Relaxed structures: Ca2AuAs

Biaxial strain was applied to Ca2AuAs in the (110) plane. Positive strain is tensile. Indices refer to the conventional cell of the ordered crystal (Fm-3m). The atoms and the rest of the lattice relaxed, so that the only stress is the imposed one.

Ca2AuAs (Fm-3m), relaxed in PBEsol (VASP):
{"group": "Fm-3m", "cell": {"a": 7.15}, "sites": [["As", "4b", 0, 0, 0.5], ["Au", "4a", 0, 0, 0], ["Ca", "8c", 0.25, 0.25, 0.25]]}

Ca2AuAs (Fm-3m), relaxed in PBE (CP2K):
{"group": "Fm-3m", "cell": {"a": 7.283}, "sites": [["As", "4b", 0, 0, 0.5], ["Au", "4a", 0, 0, 0], ["Ca", "8c", 0.25, 0.25, 0.25]]}

Ca2AuAs (Fm-3m), -3% biaxial strain in the (110) plane, relaxed in PBEsol (VASP):
{"group": "Immm", "cell": {"a": 4.904, "b": 5.162, "c": 6.936}, "sites": [["As", "2c", 0, 0, 0.5], ["Au", "2a", 0, 0, 0], ["Ca", "4j", 0, 0.5, 0.2492]]}

Ca2AuAs (Fm-3m), -3% biaxial strain in the (110) plane, relaxed in PBE (CP2K):
{"group": "Immm", "cell": {"a": 4.995, "b": 5.258, "c": 7.064}, "sites": [["As", "2c", 0, 0, 0.5], ["Au", "2a", 0, 0, 0], ["Ca", "4j", 0, 0.5, 0.2487]]}

Ca2AuAs (Fm-3m), -1.5% biaxial strain in the (110) plane, relaxed in PBEsol (VASP):
{"group": "Immm", "cell": {"a": 4.98, "b": 5.109, "c": 7.043}, "sites": [["As", "2c", 0, 0, 0.5], ["Au", "2a", 0, 0, 0], ["Ca", "4j", 0, 0.5, 0.2495]]}

Ca2AuAs (Fm-3m), -1.5% biaxial strain in the (110) plane, relaxed in PBE (CP2K):
{"group": "Immm", "cell": {"a": 5.072, "b": 5.204, "c": 7.173}, "sites": [["As", "2c", 0, 0, 0.5], ["Au", "2a", 0, 0, 0], ["Ca", "4j", 0, 0.5, 0.2493]]}

Ca2AuAs (Fm-3m), +1.5% biaxial strain in the (110) plane, relaxed in PBEsol (VASP):
{"group": "Immm", "cell": {"a": 5.003, "b": 5.132, "c": 7.257}, "sites": [["As", "2c", 0, 0, 0.5], ["Au", "2a", 0, 0, 0], ["Ca", "4j", 0, 0.5, 0.2494]]}

Ca2AuAs (Fm-3m), +1.5% biaxial strain in the (110) plane, relaxed in PBE (CP2K):
{"group": "Immm", "cell": {"a": 5.097, "b": 5.227, "c": 7.392}, "sites": [["As", "2c", 0, 0, 0.5], ["Au", "2a", 0, 0, 0], ["Ca", "4j", 0, 0.5, 0.2491]]}

Ca2AuAs (Fm-3m), +3% biaxial strain in the (110) plane, relaxed in PBEsol (VASP):
{"group": "Immm", "cell": {"a": 4.95, "b": 5.208, "c": 7.365}, "sites": [["As", "2c", 0, 0, 0.5], ["Au", "2a", 0, 0, 0], ["Ca", "4j", 0, 0.5, 0.2486]]}

Ca2AuAs (Fm-3m), +3% biaxial strain in the (110) plane, relaxed in r2SCAN (VASP):
{"group": "Immm", "cell": {"a": 5.004, "b": 5.266, "c": 7.447}, "sites": [["As", "2c", 0, 0, 0.5], ["Au", "2a", 0, 0, 0], ["Ca", "4j", 0, 0.5, 0.2483]]}

Ca2AuAs (Fm-3m), +3% biaxial strain in the (110) plane, relaxed in PBE (CP2K):
{"group": "Immm", "cell": {"a": 5.043, "b": 5.304, "c": 7.501}, "sites": [["As", "2c", 0, 0, 0.5], ["Au", "2a", 0, 0, 0], ["Ca", "4j", 0, 0.5, 0.2481]]}

Ca2AuAs (Fm-3m), +3% biaxial strain in the (110) plane, other dimensions held, relaxed in PBEsol (VASP):
{"group": "Immm", "cell": {"a": 5.056, "b": 5.208, "c": 7.365}, "sites": [["As", "2c", 0, 0, 0.5], ["Au", "2a", 0, 0, 0], ["Ca", "4j", 0, 0.5, 0.2492]]}

Ca2AuAs (Fm-3m), +3% biaxial strain in the (110) plane, other dimensions held, relaxed in PBE (CP2K):
{"group": "Immm", "cell": {"a": 5.15, "b": 5.304, "c": 7.501}, "sites": [["As", "2c", 0, 0, 0.5], ["Au", "2a", 0, 0, 0], ["Ca", "4j", 0, 0.5, 0.2489]]}
